Hf2MoSnTe6S2 (P2/m)

This crystal was built from Hf2TiSnS8 (P2/m; itself made from SnS2 by substitution) by replacing 75% of the S by Te in an ordered pattern, then replacing Ti by Mo.

How was it computed?
We optimised the atoms and lattice with plane-wave r2SCAN+rVV10 in VASP, keeping the symmetry. We then ran the hybrid HSE06 (VASP) on the result. For comparison we relaxed it with rev-vdW-DF2 (VASP).

Computing times, on virtual CPUs of a shared Intel Xeon server
Method | k-points | One run
r2SCAN+rVV10 (VASP) | 3×8×3 | not given
rev-vdW-DF2 (VASP) | 3×8×3 | not given
TM (VASP) | 3×8×3 | not given
HSE06 (VASP) | 4×8×4 | not given
PBEsol+DMFT (w2dynamics) | 10×4×4 | 18 min on 8 CPUs
One run is the wall time to compute the 12-atom cell from scratch, at fixed geometry with those k-points, plus any analysis of its bands, orbitals and charges, which differs between methods. HSE06 (VASP) takes its exact exchange from every second k-point along each axis. DMFT's k-points and times are for primitive cells, which can have fewer atoms, and one run covers its bands and all the iterations of its loop.

r2SCAN+rVV10 tends to overstate a metal's moments. The formation energy's elemental references include the S8 molecule. HSE06 tends to make a metal's bands too wide and its moments too large, so a GGA is often nearer to measurement. The density of states is a broadened average over interpolated bands, and can be 20% or more from the value at the Fermi level itself. The spins were started parallel, and another order may lie lower.

Where are the atoms?
data_Hf2MoSnTe6S2
_symmetry_space_group_name_H-M 'P2/m'
_symmetry_Int_Tables_number 10
_cell_length_a 9.361
_cell_length_b 3.853
_cell_length_c 9.658
_cell_angle_alpha 90
_cell_angle_beta 90.7
_cell_angle_gamma 90
loop_
_atom_site_label
_atom_site_fract_x
_atom_site_fract_y
_atom_site_fract_z
Te1 0.5275 0.5 0.2877
Te2 0.2278 0 0.4794
S1 0.3258 0 0.0358
Te3 0.0351 0.5 0.8095
Mo1 0.5 0.5 0
Sn1 0 0.5 0.5
Hf1 0.7369 0 0.2073

What does the calculation predict?
Property | r2SCAN+rVV10 | HSE06 | rev-vdW-DF2
Formation energy (eV/atom) | −0.687 | n/a | −0.569
Spin moment per atom (μB) | 0.21 | 0.22 | 0.13
Volume per atom (Å³) | 29.03 | n/a | 28.18
Density of states within 0.4 eV of E_F (states/eV per atom) | 0.34 | 0.23 | 0.53

It has no band gap in r2SCAN+rVV10, and the states at the Fermi level are mainly Te p and Mo d. It has none in HSE06 either. Dynamical mean-field theory (PBEsol+DMFT in w2dynamics; U = 3.2 eV and J = 0.53 eV on Mo d; a static U of 3 eV on S p and 2 eV on Te p) describes the paramagnet at 600 K. Such results depend on U and J, and some true Mott insulators stay metals. The paramagnet is a bad metal, in which d electrons of Mo scatter too strongly to form quasiparticles, so it has no mass enhancement. It has unscreened d moments of up to 2.0 μB.